Computed properties of VBSbO (P4/nmm)

VBSbO was derived from VBAsO (P4/nmm) by replacing As by Sb.

r2SCAN: meta-GGA DFT (VASP), gave the structure
PBEsol: plane-wave DFT (VASP), relaxed for itself

Computing times, on virtual CPUs of a shared Intel Xeon server
Method | k-points | One run
r2SCAN (VASP) | 11×11×4 | not given
PBEsol (VASP) | 11×11×4 | not given
MS2 (VASP) | 11×11×4 | not given
HSE06 (VASP) | 6×6×3 | not given
PBEsol+DMFT (w2dynamics) | 12×12×4 | 6.7 min on 8 CPUs
One run is the wall time to compute the 8-atom cell from scratch, at fixed geometry with those k-points, plus any analysis of its bands, orbitals and charges, which differs between methods. DMFT's k-points and times are for primitive cells, which can have fewer atoms, and one run covers its bands and all the iterations of its loop.

A machine-learned potential finds that this structure, once disturbed, distorts and gains at least 407 meV per atom. r2SCAN tends to overstate a metal's moments. Optical values are for the mean permittivity over polarisations, from direct transitions, broadened by 0.1 eV or more, and lack excitons, local fields and phonons. They have a k-mesh of their own (18×18×6), which can leave them a few per cent off. Free electrons have Gaussian fillings of 0.2 eV here, and an assumed damping of 0.1 eV. In tests on known metals, the reflectance of orange or red light was typically 5 points off, but up to 30 in coloured ones such as copper and gold. Where d or f shells are partly filled, semilocal DFT can put their empty levels several eV too low, or make an insulator a metal, and the spectrum is then far off. In tests on known crystals, the index and extinction at 193 nm were typically 0.1 off, and at times 0.6. The density of states is a broadened average over interpolated bands, and can be 20% or more from the value at the Fermi level itself. Bulk VBSbO was computed with parallel spins. At its relaxed geometry under PBEsol, the lower of two antiparallel starts ends about 40 meV per magnetic atom higher, and no other order was tried.

The crystal is tetragonal, P4/nmm (No. 129, origin choice 1), with a = 3.684 Å, c = 9.538 Å. Its sites are B 2a (0, 0, 0); O 2b (0, 0, 1/2); V 2c (1/2, 0, 0.414); Sb 2c (0, 1/2, 0.155).

Property | r2SCAN | PBEsol
Formation energy (eV/atom) | −0.421 | −0.230
Spin moment per atom (μB) | 0.70 | 0.63
Volume per atom (Å³) | 16.18 | 14.72
Reflectance at 589 nm (%) | 43.3 | 51.7
Refractive index at 589 nm | 3.45 | 2.79
Extinction coefficient at 193 nm | 1.86 | 1.87
Density of states at E_F (states/eV per atom) | 0.41 | 0.57

It has no band gap in r2SCAN, and the states at the Fermi level are mainly V d. The machine-learned potential SevenNet-0 has no result, as it relaxes the crystal to another structure. Dynamical mean-field theory (PBEsol+DMFT in w2dynamics; U = 5.8 eV and J = 0.64 eV on V d; a static U of 8 eV on O p and 2 eV on Sb p) describes the paramagnet at 600 K. Such results depend on U and J, and some true Mott insulators stay metals. The paramagnet is a bad metal, in which d electrons of V scatter too strongly to form quasiparticles, so it has no mass enhancement. It has unscreened d moments of up to 2.7 μB.